Relaxed structures: VW2Ge3Si3

In VW2Ge3Si3, one Si atom in 9 (next to 2 Ge, 3 Si, 2 V and 3 W) was replaced by Al or As. All runs used one cell of 27 atoms, in which the atoms and the lattice relaxed.

Al substituting for Si (next to 2 Ge, 3 Si, 2 V and 3 W) in VW2Ge3Si3 (Cm), 1 in 9, relaxed in PBEsol:
27
Lattice="-6.2827 4.8576 0.0776 6.2827 4.8576 -0.0776 -1.2363 4.8576 -6.1698" pbc="T T T"
W -1.222 8.096 -6.14
Ge 5.443 8.096 -4.2
W 1.292 11.309 -4.18
Ge -0.865 6.474 -4.119
Si 3.335 6.484 -4.098
W 1.303 8.096 -4.133
W -4.991 9.741 -4.103
Ge -0.865 9.718 -4.119
Si -2.948 4.851 -4.021
Si -2.976 8.096 -3.983
V 3.786 4.897 -2.124
Si 1.765 6.452 -2.096
V 3.738 8.096 -2.123
Ge -0.414 1.624 -2.036
Si -4.518 4.882 -2.018
Ge -0.414 4.852 -2.036
V -2.497 6.437 -2.046
Al -4.548 8.096 -1.984
Ge -0.412 8.096 -2.045
Ge 4.174 6.48 -0.075
Si 2.073 8.096 -0.065
Si 2.063 1.616 -0.039
Ge -2.108 4.854 0.003
Si 2.063 4.86 -0.039
W 0.037 6.485 -0.005
Ge -2.13 8.096 -0.025
W -6.246 4.85 0.073

As substituting for Si (next to 2 Ge, 3 Si, 2 V and 3 W) in VW2Ge3Si3 (Cm), 1 in 9, relaxed in PBEsol:
27
Lattice="-6.286 4.8614 0.0512 6.286 4.8614 -0.0512 -1.2627 4.8614 -6.1647" pbc="T T T"
W -1.226 8.102 -6.164
Si 0.824 9.753 -6.169
Si -5.462 11.313 -6.118
Ge 5.412 8.102 -4.177
W -5.003 6.484 -4.079
Ge -0.872 6.482 -4.125
Si 3.315 6.482 -4.065
Si -2.936 8.102 -4.086
W 1.279 8.102 -4.131
W -5.003 9.721 -4.079
Ge -0.872 9.723 -4.125
Si -2.971 4.861 -4.013
V 3.726 4.852 -2.099
Si 1.755 6.491 -2.077
Ge 5.816 6.456 -2.095
V 3.741 8.102 -2.094
Si -4.531 4.852 -2.026
Ge -0.47 4.888 -2.044
V -2.56 6.491 -2.047
As -4.516 8.102 -2.029
Ge -0.437 8.102 -2.039
Ge 4.174 6.478 -0.069
W -6.242 4.865 0.046
Ge -2.112 4.865 -0.018
W 0.044 6.479 -0.005
Ge -2.102 8.102 -0.002
Si 2.074 8.102 -0.046
